Relaxed structures: ZrSiO4

Shear strain was applied to ZrSiO4 between [100] and [001]. The strain is the decrease of the right angle between them, in hundredths of a radian. Indices refer to the conventional cell of the ordered crystal (Imm2). Only the atoms relaxed in the strained cells.

ZrSiO4 (Imm2), +1.2% shear strain between [100] and [001], relaxed in PBE (VASP):
{"group": "Cm", "cell": {"a": 11.419, "b": 10.041, "c": 5.902, "beta": 120.43}, "sites": [["O", "2a", 0.2344, 0, 0.2325], ["O", "2a", 0.2917, 0.5, 0.7876], ["O", "4b", 0.2505, 0.2764, 0.9777], ["O", "4b", 0.252, 0.2737, 0.5268], ["O", "4b", 0.483, 0.3107, 0.9834], ["Si", "4b", 0.3196, 0.3402, 0.8189], ["Zr", "4b", 0.1818, 0.1884, 0.1831]]}

ZrSiO4 (Imm2), +2.4% shear strain between [100] and [001], relaxed in PBE (VASP):
{"group": "Cm", "cell": {"a": 11.358, "b": 10.041, "c": 5.902, "beta": 119.92}, "sites": [["O", "2a", 0.2344, 0, 0.231], ["O", "2a", 0.2917, 0.5, 0.7842], ["O", "4b", 0.2497, 0.2775, 0.9778], ["O", "4b", 0.2528, 0.2726, 0.5284], ["O", "4b", 0.483, 0.3108, 0.9837], ["Si", "4b", 0.3196, 0.3402, 0.8181], ["Zr", "4b", 0.1818, 0.1884, 0.1844]]}

ZrSiO4 (Imm2), +3.6% shear strain between [100] and [001], relaxed in PBE (VASP):
{"group": "Cm", "cell": {"a": 11.298, "b": 10.041, "c": 5.903, "beta": 119.41}, "sites": [["O", "2a", 0.2349, 0, 0.2289], ["O", "2a", 0.2913, 0.5, 0.7789], ["O", "4b", 0.249, 0.2792, 0.9786], ["O", "4b", 0.2535, 0.2709, 0.5305], ["O", "4b", 0.483, 0.3114, 0.9841], ["Si", "4b", 0.3196, 0.3403, 0.8173], ["Zr", "4b", 0.1818, 0.1883, 0.1856]]}
